Relaxed structures: C

A uniaxial stress strained pure C along [1-100]. Positive strain is tensile. The atoms and the rest of the lattice relaxed, so that the only stress is the imposed one.

C (P63/mmc), relaxed in r2SCAN+rVV10 (VASP):
{"group": "P6_3/mmc", "cell": {"a": 2.457, "c": 6.65}, "sites": [["C", "2b", 0, 0, 0.25], ["C", "2c", "1/3", "2/3", 0.25]]}

C (P63/mmc), relaxed in LDA (GPAW):
{"group": "P6_3/mmc", "cell": {"a": 2.443, "c": 6.435}, "sites": [["C", "2b", 0, 0, 0.25], ["C", "2c", "1/3", "2/3", 0.25]]}

C (P63/mmc), -0.75% uniaxial strain along [1-100], relaxed in r2SCAN+rVV10 (VASP):
{"group": "Cmcm", "cell": {"a": 2.461, "b": 4.224, "c": 6.645}, "sites": [["C", "4c", 0, 0, 0.75], ["C", "4c", 0, 0.3338, 0.75]]}

C (P63/mmc), -0.75% uniaxial strain along [1-100], relaxed in rVV10 (VASP):
{"group": "Cmcm", "cell": {"a": 2.474, "b": 4.248, "c": 6.7}, "sites": [["C", "4c", 0, 0, 0.25], ["C", "4c", 0, 0.3338, 0.75]]}

C (P63/mmc), +0.75% uniaxial strain along [1-100], relaxed in r2SCAN+rVV10 (VASP):
{"group": "Cmcm", "cell": {"a": 2.454, "b": 4.288, "c": 6.655}, "sites": [["C", "4c", 0, 0, 0.25], ["C", "4c", 0, 0.3329, 0.25]]}

C (P63/mmc), +0.75% uniaxial strain along [1-100], relaxed in rVV10 (VASP):
{"group": "Cmcm", "cell": {"a": 2.468, "b": 4.312, "c": 6.708}, "sites": [["C", "4c", 0, 0.0001, 0.25], ["C", "4c", 0, 0.333, 0.25]]}

C (P63/mmc), +1.5% uniaxial strain along [1-100], relaxed in r2SCAN+rVV10 (VASP):
{"group": "Cmcm", "cell": {"a": 2.452, "b": 4.32, "c": 6.66}, "sites": [["C", "4c", 0, 0, 0.75], ["C", "4c", 0, 0.3326, 0.25]]}

C (P63/mmc), +1.5% uniaxial strain along [1-100], relaxed in rVV10 (VASP):
{"group": "Cmcm", "cell": {"a": 2.465, "b": 4.344, "c": 6.71}, "sites": [["C", "4c", 0, 0.0002, 0.25], ["C", "4c", 0, 0.3328, 0.25]]}

C (P63/mmc), +1.5% uniaxial strain along [1-100], relaxed in LDA (GPAW):
{"group": "Cmcm", "cell": {"a": 2.437, "b": 4.296, "c": 6.44}, "sites": [["C", "4c", 0, 0.0002, 0.75], ["C", "4c", 0, 0.3323, 0.25]]}

C (P63/mmc), +1.5% uniaxial strain along [1-100], other dimensions held, relaxed in r2SCAN+rVV10 (VASP):
{"group": "Cmcm", "cell": {"a": 2.457, "b": 4.32, "c": 6.65}, "sites": [["C", "4c", 0, 0, 0.25], ["C", "4c", 0, 0.3327, 0.25]]}

C (P63/mmc), +1.5% uniaxial strain along [1-100], other dimensions held, relaxed in rVV10 (VASP):
{"group": "Cmcm", "cell": {"a": 2.471, "b": 4.344, "c": 6.704}, "sites": [["C", "4c", 0, 0.0002, 0.25], ["C", "4c", 0, 0.3329, 0.25]]}
